Relaxed structures: HfTiSi4

One point defect at a time was put into HfTiSi4: Si vacancy (next to 3 Hf, 9 Si and 2 Ti); Hf vacancy. The perfect cell has 36 atoms. Its lattice was held, and the atoms relaxed.

A neutral Si vacancy (next to 3 Hf, 9 Si and 2 Ti) in HfTiSi4 (F222), 36-atom cell, relaxed in PBE (VASP):
35
Lattice="0 8.4507 0 7.4032 0 4.3867 7.4032 0 -4.3867" pbc="T T T"
Ti 7.399 4.215 -4.384
Si 7.422 7.166 -4.374
Hf 6.197 2.079 -2.199
Hf 11.077 2.079 -2.188
Si 3.706 3.474 -2.185
Si 8.637 3.47 -2.193
Si 6.173 4.972 -2.192
Si 11.102 4.972 -2.194
Hf 8.637 6.366 -2.193
Si 6.211 7.712 -2.189
Si 11.063 7.712 -2.198
Ti 2.468 0.024 -0.021
Ti 7.403 0.024 0.021
Si 4.935 1.325 0
Si 9.881 1.307 0.046
Si 2.434 2.858 0.027
Si 7.436 2.858 -0.027
Si 12.339 2.896 0
Ti 4.935 4.21 0
Ti 9.875 4.215 -0.003
Si 2.474 5.539 0
Si 7.396 5.539 0
Si 12.339 5.541 0
Si 4.935 7.124 0
Si 9.852 7.166 -0.013
Ti 12.339 8.429 0
Si 6.173 0.771 2.197
Si 11.101 0.771 2.189
Hf 8.637 2.13 2.193
Si 6.165 3.474 2.185
Si 8.637 4.997 2.193
Hf 6.165 6.354 2.201
Hf 11.109 6.354 2.186
Si 8.637 7.696 2.193
Si 7.393 1.307 4.341

A neutral Hf vacancy in HfTiSi4 (F222), 36-atom cell, relaxed in PBE (VASP):
{"group": "C222", "cell": {"a": 8.773, "b": 14.806, "c": 8.451}, "sites": [["Hf", "2a", 0, 0, 0], ["Hf", "4g", 0, 0.3333, 0], ["Hf", "4h", 0, 0.1658, 0.5], ["Si", "4i", 0, 0, 0.341], ["Si", "4j", 0, 0.5, 0.1572], ["Si", "4k", 0.25, 0.25, 0.5912], ["Si", "4k", 0.25, 0.25, 0.9064], ["Si", "8l", 0.0007, 0.3361, 0.6579], ["Si", "8l", 0.0019, 0.1674, 0.163], ["Si", "8l", 0.2363, 0.4252, 0.4229], ["Si", "8l", 0.2498, 0.0832, 0.0996], ["Ti", "4k", 0.25, 0.25, 0.2554], ["Ti", "8l", 0.2476, 0.0834, 0.7545]]}
